Computed properties of Y3CoZn2 (P4/mmm)

Y3CoZn2 was modelled from Y3RhZn2 (P4/mmm) by replacing Rh by Co.

How was it computed?
We optimised the atoms and lattice with plane-wave r2SCAN in VASP, keeping the symmetry. We then ran PBEsol+SOC (VASP) on the result. For comparison we relaxed it with PBEsol (VASP) and the machine-learned potential MACE-MPA-0.

Computing times, on virtual CPUs of a shared AMD EPYC server
Method | k-points | One run
r2SCAN (VASP) | 11×11×4 | not given
PBEsol (VASP) | 11×11×4 | not given
PBEsol+SOC (VASP) | 11×11×4 | not given
MS-B86bl (VASP) | 11×11×4 | not given
r2SCAN+rVV10 (VASP) | 11×11×4 | not given
MACE-MPA-0 | n/a | under 1 s on 1 CPU
PBEsol+DMFT (w2dynamics) | 12×12×4 | 7.6 min on 8 CPUs
One run is the wall time to compute the 6-atom cell from scratch, at fixed geometry with those k-points, plus any analysis of its bands, orbitals and charges, which differs between methods. DMFT's k-points and times are for primitive cells, which can have fewer atoms, and one run covers its bands and all the iterations of its loop.

r2SCAN tends to overstate a metal's moments. The density of states is a broadened average over interpolated bands, and can be 20% or more from the value at the Fermi level itself. Bulk Y3CoZn2 was computed with parallel spins. At its relaxed geometry under PBEsol, the lower of two antiparallel starts ends within 15 meV per magnetic atom, so the true order is left open. That test may not hold for r2SCAN, which finds much larger moments.

What does the calculation predict?
Property | r2SCAN | PBEsol | PBEsol+SOC | MACE-MPA-0
Formation energy (eV/atom) | −0.333 | −0.281 | n/a | −0.296
Spin moment per atom (μB) | 0.09 | 0.06 | 0.07 | n/a
Volume per atom (Å³) | 21.60 | 20.45 | n/a | 21.52
Bulk modulus (GPa) | n/a | n/a | n/a | 68
Density of states at E_F (states/eV per atom) | 0.63 | 0.78 | 0.80 | n/a

It has no band gap in r2SCAN. Dynamical mean-field theory (PBEsol+DMFT in w2dynamics; U = 7.3 eV and J = 0.88 eV on Co d) describes the paramagnet at 600 K. Such results depend on U and J. The paramagnet is a Fermi liquid. It has a mass enhancement of 1.7 and no large unscreened d moment.

What is known of its stability?
At 0 K, MACE-MPA-0 finds no imaginary vibration in a supercell of 24 atoms.

Where are the atoms?
The crystal is tetragonal, P4/mmm (No. 123), with a = 3.496 Å, c = 10.603 Å. Its sites are Zn 2h (1/2, 1/2, 0.1717); Y 1a (0, 0, 0), 2g (0, 0, 0.3451); Co 1d (1/2, 1/2, 1/2).